Computed properties of Ir6Pb5Ge (R32)

Ir6Pb5Ge was modelled from IrSi (Pnma) by replacing Si by Pb, then replacing 16.7% of the Pb by Ge in an ordered pattern.

How was it computed?
The geometry is from r2SCAN (500 eV cutoff) under symmetry constraints. Values from PBEsol and the machine-learned potential SevenNet-0 follow a separate relaxation.

Computing times, on virtual CPUs of a shared AMD EPYC server
Method | k-points | One run
r2SCAN | 5×5×5 | 78 s on 1 CPU
PBEsol | 5×5×5 | 54 s on 1 CPU
SevenNet-0 | n/a | under 1 s on 1 CPU
One run is the wall time to compute the 12-atom cell from scratch, at fixed geometry with those k-points, plus any analysis of its bands, orbitals and charges, which differs between methods.

The density of states is a broadened average over interpolated bands, and can be 20% or more from the value at the Fermi level itself.

What does the calculation predict?
Property | r2SCAN | PBEsol | SevenNet-0
Formation energy (eV/atom) | 0.120 | 0.215 | 0.172
Volume per atom (Å³) | 20.23 | 19.93 | 20.86
Bulk modulus (GPa) | n/a | 148 | 116
Density of states within 0.4 eV of E_F (states/eV per atom) | 0.44 | 0.49 | n/a
Shear modulus (GPa) | n/a | 47 | 20
Debye temperature from elasticity (K) | n/a | 213 | 143

It has no band gap in r2SCAN, and the states at the Fermi level are mainly Ir d and Pb p.

What is known of its stability?
At 0 K, r2SCAN finds no imaginary vibration at the zone centre. In r2SCAN it is unstable against its elements.

Where are the atoms?
Trigonal, R32 (No. 155, hexagonal axes), with a = 7.013 Å, c = 17.094 Å
Ge 3a (0, 0, 0)
Pb 6c (0, 0, 0.3328), 9e (0, 0.6766, 1/2)
Ir 18f (0.3045, 0.0009, 0.0797)